Relaxed structures: GdVO4

In GdVO4, one O atom in 24 was replaced by P, Cl or Se. All runs used one cell of 36 atoms, in which the atoms and the lattice relaxed.

GdVO4 (I41/amd), spin-polarized, relaxed in B3LYP:
{"group": "I4_1/amd", "origin": 2, "cell": {"a": 7.277, "c": 6.386}, "sites": [["Gd", "4a", 0, 0.25, 0.875], ["O", "16h", 0, 0.0691, 0.2046], ["V", "4b", 0, 0.25, 0.375]]}

GdVO4 (I41/amd), spin-polarized, relaxed in HSE06:
{"group": "I4_1/amd", "origin": 2, "cell": {"a": 7.222, "c": 6.325}, "sites": [["Gd", "4a", 0, 0.25, 0.875], ["O", "16h", 0, 0.069, 0.2041], ["V", "4b", 0, 0.25, 0.375]]}

P substituting for O in GdVO4 (I41/amd), 1 in 24, spin-polarized, relaxed in PBEsol:
36
Lattice="-7.1864 0 0 0 -7.3467 -0.0234 3.5932 3.7044 9.5128" pbc="T T T"
V -3.593 -3.279 0.157
O -4.931 -0.193 0.508
O -2.256 -0.193 0.508
O -4.941 -3.326 1.19
O -2.246 -3.326 1.19
Gd 0 -3.645 1.571
V -3.593 0.02 1.567
O 0 -6.008 2.025
O 0 -1.319 2.062
O -3.593 -5.974 2.631
O -3.593 -1.248 2.726
V 0 0.011 3.133
Gd -3.593 -3.619 3.203
O -1.316 -3.663 3.617
O 1.316 -3.663 3.617
O -1.312 -0.004 4.238
O 1.312 -0.004 4.238
V 0 -3.671 4.699
Gd -3.593 0.04 4.724
O -3.593 -4.976 5.222
O -3.593 -2.325 5.232
O 0 -5.058 5.701
O 0 -2.384 5.825
V -3.593 -3.655 6.312
Gd 0 -0.029 6.275
O -2.279 -0.011 6.809
O 2.279 -0.011 6.809
O -2.279 -3.659 7.406
O 2.279 -3.659 7.406
Gd 0 -3.93 7.754
V -3.593 0.005 7.909
O 0 1.326 8.186
P 0 -1.532 8.846
O -3.593 -1.302 9.026
O -3.593 1.348 8.97
Gd -3.593 3.679 9.503

P substituting for O in GdVO4 (I41/amd), 1 in 24, spin-polarized, relaxed in r2SCAN:
36
Lattice="-7.2121 0 0 0 -7.3902 -0.0211 3.606 3.7231 9.5858" pbc="T T T"
V -3.606 -3.298 0.161
O -4.942 -0.207 0.528
O -2.27 -0.207 0.528
O -4.952 -3.342 1.192
O -2.26 -3.342 1.192
Gd 0 -3.668 1.584
V -3.606 0.003 1.587
O 0 -6.053 2.047
O 0 -1.323 2.094
O -3.606 -6.023 2.638
O -3.606 -1.259 2.753
Gd -3.606 -3.643 3.231
V 0 0.011 3.157
O -1.315 -3.692 3.651
O 1.315 -3.692 3.651
O -1.311 0.002 4.264
O 1.311 0.002 4.264
V 0 -3.697 4.735
Gd -3.606 0.038 4.762
O -3.606 -5.001 5.27
O -3.606 -2.35 5.288
O 0 -5.077 5.749
O 0 -2.402 5.845
Gd 0 -0.017 6.322
V -3.606 -3.682 6.363
O -2.293 -0.006 6.867
O 2.293 -0.006 6.867
O -2.293 -3.69 7.459
O 2.293 -3.69 7.459
Gd 0 -3.953 7.819
V -3.606 0.006 7.969
O 0 1.343 8.272
P 0 -1.522 8.888
O -3.606 1.346 9.034
O -3.606 -1.305 9.084
Gd -3.606 3.695 9.58

P substituting for O in GdVO4 (I41/amd), 1 in 24, spin-polarized, relaxed in B3LYP:
36
Lattice="-7.274 0 0 0 -7.4899 -0.0164 3.637 3.7671 9.6516" pbc="T T T"
V -3.637 -3.392 0.157
O -4.973 -0.166 0.551
O -2.301 -0.166 0.551
O -4.981 -3.444 1.191
O -2.293 -3.444 1.191
Gd 0 -3.708 1.601
V -3.637 -0.011 1.615
O 0 -6.147 2.076
O 0 -1.317 2.116
O -3.637 -6.136 2.656
O -3.637 -1.281 2.774
V 0 0.019 3.178
Gd -3.637 -3.702 3.262
O -1.316 -3.736 3.687
O 1.316 -3.736 3.687
O -1.312 0.015 4.286
O 1.312 0.015 4.286
V 0 -3.74 4.772
Gd -3.637 0.025 4.8
O -3.637 -5.065 5.316
O -3.637 -2.415 5.345
O 0 -5.117 5.802
O 0 -2.439 5.858
V -3.637 -3.75 6.414
Gd 0 0.021 6.357
O -2.324 -0.001 6.924
O 2.324 -0.001 6.924
O -2.322 -3.764 7.51
O 2.322 -3.764 7.51
Gd 0 -4.027 7.89
V -3.637 0.006 8.028
O 0 1.363 8.375
P 0 -1.524 8.856
O -3.637 -1.309 9.132
O -3.637 1.342 9.098
Gd 3.637 3.74 9.65

P substituting for O in GdVO4 (I41/amd), 1 in 24, spin-polarized, relaxed in HSE06:
36
Lattice="-7.2186 0 0 0 -7.4201 -0.0193 3.6093 3.736 9.5565" pbc="T T T"
V -3.609 -3.33 0.158
O -4.937 -0.184 0.534
O -2.282 -0.184 0.534
O -4.945 -3.382 1.181
O -2.274 -3.382 1.181
Gd 0 -3.678 1.581
V -3.609 -0.003 1.588
O 0 -6.09 2.05
O 0 -1.312 2.092
O -3.609 -6.07 2.629
O -3.609 -1.261 2.741
V 0 0.013 3.148
Gd -3.609 -3.663 3.226
O -1.307 -3.705 3.644
O 1.307 -3.705 3.644
O -1.303 0.006 4.247
O 1.303 0.006 4.247
V 0 -3.711 4.722
Gd -3.609 0.033 4.748
O -3.609 -5.013 5.26
O -3.609 -2.382 5.281
O 0 -5.081 5.736
O 0 -2.424 5.815
V -3.609 -3.705 6.347
Gd 0 0 6.301
O -2.305 -0.003 6.852
O 2.305 -0.003 6.852
O -2.304 -3.714 7.435
O 2.304 -3.714 7.435
Gd 0 -3.975 7.805
V -3.609 0.007 7.947
O 0 1.351 8.269
P 0 -1.515 8.818
O -3.609 1.336 9.005
O -3.609 -1.296 9.05
Gd -3.609 3.71 9.553

Cl substituting for O in GdVO4 (I41/amd), 1 in 24, spin-polarized, relaxed in PBEsol:
36
Lattice="-7.1606 0 0 0 -7.322 0.019 3.5803 3.6358 9.5235" pbc="T T T"
V -3.58 -3.179 0.206
O -4.892 -0.181 0.486
O -2.268 -0.181 0.486
O -4.908 -3.444 1.28
O -2.253 -3.444 1.28
Gd 0 -3.643 1.615
V -3.58 -0.041 1.59
O 0 -5.994 2.051
O 0 -1.318 2.059
O -3.58 -5.999 2.646
O -3.58 -1.315 2.73
V 0 0.009 3.12
Gd -3.58 -3.681 3.228
O -1.309 -3.658 3.695
O 1.309 -3.658 3.695
O -1.31 -0.004 4.235
O 1.31 -0.004 4.235
V 0 -3.662 4.775
Gd -3.58 -0.025 4.761
O -3.58 -5.025 5.268
O -3.58 -2.366 5.279
O 0 -5.042 5.8
O 0 -2.372 5.904
Gd 0 -0.011 6.231
V -3.58 -3.699 6.352
O -2.267 -0.051 6.821
O 2.267 -0.051 6.821
O -2.269 -3.707 7.453
O 2.269 -3.707 7.453
Gd 0 -3.911 7.863
V -3.58 -0.045 7.931
O 0 1.29 8.217
Cl 0 -1.452 8.676
O -3.58 -1.353 9.039
O -3.58 1.29 9.003
Gd -3.58 3.621 9.495

Cl substituting for O in GdVO4 (I41/amd), 1 in 24, spin-polarized, relaxed in r2SCAN:
36
Lattice="-7.1858 0 0 0 -7.3571 0.0161 3.5929 3.6573 9.6056" pbc="T T T"
V -3.593 -3.175 0.208
O -4.905 -0.19 0.502
O -2.281 -0.19 0.502
O -4.924 -3.453 1.294
O -2.262 -3.453 1.294
Gd 0 -3.664 1.626
V -3.593 -0.038 1.604
O 0 -6.031 2.074
O 0 -1.32 2.09
O -3.593 -6.03 2.654
O -3.593 -1.306 2.749
V 0 0.008 3.148
Gd -3.593 -3.694 3.245
O -1.309 -3.678 3.737
O 1.309 -3.678 3.737
O -1.31 -0.001 4.263
O 1.31 -0.001 4.263
V 0 -3.68 4.813
Gd -3.593 -0.021 4.8
O -3.593 -5.041 5.319
O -3.593 -2.38 5.332
O 0 -5.059 5.84
O 0 -2.386 5.935
Gd 0 -0.008 6.287
V -3.593 -3.715 6.401
O -2.281 -0.047 6.885
O 2.281 -0.047 6.885
O -2.283 -3.724 7.504
O 2.283 -3.724 7.504
Gd 0 -3.926 7.918
V -3.593 -0.043 7.996
O 0 1.301 8.288
Cl 0 -1.455 8.756
O -3.593 -1.354 9.102
O -3.593 1.291 9.067
Gd -3.593 3.639 9.577

Cl substituting for O in GdVO4 (I41/amd), 1 in 24, spin-polarized, relaxed in B3LYP:
36
Lattice="-7.2483 0 0 0 -7.4455 0.009 3.6242 3.7106 9.6814" pbc="T T T"
V -3.624 -3.271 0.204
O -4.94 -0.151 0.521
O -2.308 -0.151 0.521
O -4.958 -3.519 1.296
O -2.29 -3.519 1.296
Gd 0 -3.699 1.638
V -3.624 -0.027 1.62
O 0 -6.112 2.096
O 0 -1.314 2.114
O -3.624 -6.114 2.67
O -3.624 -1.302 2.761
V 0 0.015 3.171
Gd -3.624 -3.733 3.271
O -1.31 -3.72 3.77
O 1.31 -3.72 3.77
O -1.31 0.01 4.288
O 1.31 0.01 4.288
V 0 -3.721 4.845
Gd -3.624 -0.016 4.833
O -3.624 -5.082 5.363
O -3.624 -2.423 5.384
O 0 -5.097 5.887
O 0 -2.418 5.944
Gd 0 0.017 6.325
V -3.624 -3.76 6.449
O -2.311 -0.031 6.944
O 2.311 -0.031 6.944
O -2.312 -3.774 7.551
O 2.312 -3.774 7.551
Gd 0 -3.987 7.978
V -3.624 -0.03 8.055
O 0 1.317 8.393
Cl 0 -1.473 8.76
O -3.624 1.301 9.13
O -3.624 -1.345 9.152
Gd -3.624 3.695 9.653

Cl substituting for O in GdVO4 (I41/amd), 1 in 24, spin-polarized, relaxed in HSE06:
36
Lattice="-7.1921 0 0 0 -7.3799 0.0138 3.5961 3.6716 9.584" pbc="T T T"
V -3.596 -3.213 0.207
O -4.901 -0.168 0.508
O -2.291 -0.168 0.508
O -4.921 -3.48 1.288
O -2.271 -3.48 1.288
Gd 0 -3.67 1.623
V -3.596 -0.033 1.601
O 0 -6.06 2.075
O 0 -1.307 2.089
O -3.596 -6.062 2.648
O -3.596 -1.297 2.732
V 0 0.012 3.14
Gd -3.596 -3.705 3.24
O -1.3 -3.689 3.733
O 1.3 -3.689 3.733
O -1.301 0.003 4.248
O 1.301 0.003 4.248
V 0 -3.692 4.801
Gd -3.596 -0.019 4.787
O -3.596 -5.043 5.312
O -3.596 -2.401 5.326
O 0 -5.061 5.828
O 0 -2.403 5.905
Gd 0 0.004 6.268
V -3.596 -3.727 6.387
O -2.292 -0.04 6.873
O 2.292 -0.04 6.873
O -2.294 -3.738 7.482
O 2.294 -3.738 7.482
Gd 0 -3.948 7.902
V -3.596 -0.038 7.976
O 0 1.302 8.289
Cl 0 -1.459 8.702
O -3.596 1.287 9.04
O -3.596 -1.341 9.07
Gd -3.596 3.656 9.555

Se substituting for O in GdVO4 (I41/amd), 1 in 24, spin-polarized, relaxed in PBEsol:
36
Lattice="-7.1916 -0.0713 0.0146 -0.0735 -7.3359 -0.0224 3.6134 3.733 9.5007" pbc="T T T"
V -3.589 -3.429 0.161
O -4.958 -0.108 0.469
O -2.306 -0.355 0.586
O -4.939 -3.656 1.171
O -2.318 -3.196 1.252
Gd -0.039 -3.623 1.565
V -3.645 -0.062 1.594
O -0.158 -5.98 2.002
O 0.052 -1.301 2.057
O -3.625 -6.025 2.613
O -3.765 -1.315 2.763
V -0.016 0.034 3.117
Gd -3.678 -3.655 3.217
O 1.227 -3.657 3.625
O -1.394 -3.644 3.633
O -1.324 -0.044 4.217
O 1.291 0.091 4.23
V -0.089 -3.657 4.72
Gd -3.604 0 4.733
O -3.66 -5.011 5.193
O -3.765 -2.363 5.268
O -0.133 -5.031 5.752
O -0.107 -2.36 5.828
Gd 0.026 0.007 6.247
V -3.746 -3.717 6.313
O -2.231 -0.023 6.785
O 2.35 0.143 6.768
O 2.132 -3.759 7.379
O -2.438 -3.671 7.417
Gd -0.216 -3.913 7.817
V -3.532 0.025 7.897
O -0.153 1.302 8.272
Se 0.695 -1.517 8.658
O -3.538 -1.298 8.986
O -3.528 1.338 9.003
Gd 3.481 -3.602 9.463

Se substituting for O in GdVO4 (I41/amd), 1 in 24, spin-polarized, relaxed in r2SCAN:
36
Lattice="-7.2182 -0.0695 0.0157 -0.0716 -7.3753 -0.0245 3.6244 3.7544 9.5781" pbc="T T T"
V -3.606 -3.432 0.167
O -4.969 -0.124 0.485
O -2.314 -0.357 0.608
O -4.956 -3.64 1.18
O -2.333 -3.215 1.257
Gd -0.04 -3.645 1.575
V -3.656 -0.065 1.611
O -0.151 -6.022 2.021
O 0.051 -1.306 2.085
O -3.642 -6.06 2.62
O -3.773 -1.313 2.786
V -0.016 0.031 3.142
Gd -3.692 -3.67 3.245
O -1.394 -3.67 3.664
O 1.227 -3.687 3.659
O -1.324 -0.039 4.243
O 1.289 0.09 4.257
V -0.089 -3.683 4.752
Gd -3.617 0.006 4.771
O -3.673 -5.028 5.242
O -3.775 -2.38 5.321
O -0.132 -5.052 5.793
O -0.104 -2.379 5.849
Gd 0.026 0.01 6.293
V -3.757 -3.736 6.365
O -2.243 -0.015 6.849
O 2.364 0.146 6.826
O 2.149 -3.778 7.431
O -2.447 -3.694 7.468
Gd -0.213 -3.931 7.873
V -3.547 0.025 7.96
O -0.145 1.319 8.357
Se 0.649 -1.512 8.734
O -3.544 -1.298 9.049
O -3.548 1.338 9.066
Gd 3.497 -3.623 9.539

Se substituting for O in GdVO4 (I41/amd), 1 in 24, spin-polarized, relaxed in B3LYP:
36
Lattice="-7.2865 -0.0544 0.0045 -0.056 -7.4731 -0.0246 3.6654 3.7959 9.6584" pbc="T T T"
V -3.637 -3.483 0.16
O -4.987 -0.131 0.495
O -2.321 -0.287 0.635
O -4.986 -3.665 1.176
O -2.354 -3.313 1.248
Gd -0.029 -3.692 1.587
V -3.677 -0.06 1.627
O -0.096 -6.122 2.05
O 0.042 -1.31 2.113
O -3.681 -6.154 2.634
O -3.767 -1.315 2.802
V -0.008 0.03 3.167
Gd -3.711 -3.704 3.271
O -1.382 -3.734 3.693
O 1.243 -3.725 3.69
O -1.322 -0.009 4.266
O 1.296 0.071 4.287
V -0.075 -3.732 4.78
Gd -3.649 0.016 4.804
O -3.704 -5.071 5.289
O -3.771 -2.425 5.37
O -0.102 -5.099 5.837
O -0.095 -2.422 5.854
Gd 0.021 0.036 6.331
V -3.765 -3.779 6.414
O -2.272 0 6.915
O 2.401 0.134 6.889
O -2.451 -3.76 7.519
O 2.21 -3.812 7.49
Gd -0.192 -3.998 7.928
V -3.584 0.029 8.018
O -0.104 1.346 8.455
Se 0.585 -1.516 8.751
O -3.598 -1.295 9.104
O -3.585 1.343 9.124
Gd 3.633 3.783 9.651

Se substituting for O in GdVO4 (I41/amd), 1 in 24, spin-polarized, relaxed in HSE06:
36
Lattice="-7.23 -0.0683 0.0115 -0.0702 -7.401 -0.0254 3.6349 3.768 9.5558" pbc="T T T"
V -3.612 -3.454 0.162
O -4.963 -0.125 0.489
O -2.322 -0.325 0.614
O -4.952 -3.65 1.166
O -2.346 -3.256 1.241
Gd -0.037 -3.658 1.569
V -3.659 -0.065 1.607
O -0.133 -6.058 2.024
O 0.042 -1.299 2.086
O -3.657 -6.097 2.608
O -3.761 -1.308 2.774
V -0.014 0.03 3.135
Gd -3.694 -3.676 3.239
O 1.223 -3.694 3.649
O -1.383 -3.692 3.655
O -1.315 -0.025 4.228
O 1.283 0.079 4.243
V -0.086 -3.698 4.735
Gd -3.622 0.01 4.756
O -3.683 -5.031 5.232
O -3.765 -2.403 5.312
O -0.121 -5.056 5.778
O -0.106 -2.402 5.814
V -3.756 -3.747 6.349
Gd 0.024 0.023 6.275
O -2.254 -0.007 6.84
O 2.381 0.145 6.813
O 2.17 -3.775 7.409
O -2.453 -3.719 7.446
Gd -0.211 -3.947 7.854
V -3.554 0.028 7.939
O -0.124 1.327 8.355
Se 0.633 -1.508 8.683
O -3.557 -1.286 9.019
O -3.557 1.332 9.037
Gd 3.586 3.763 9.545
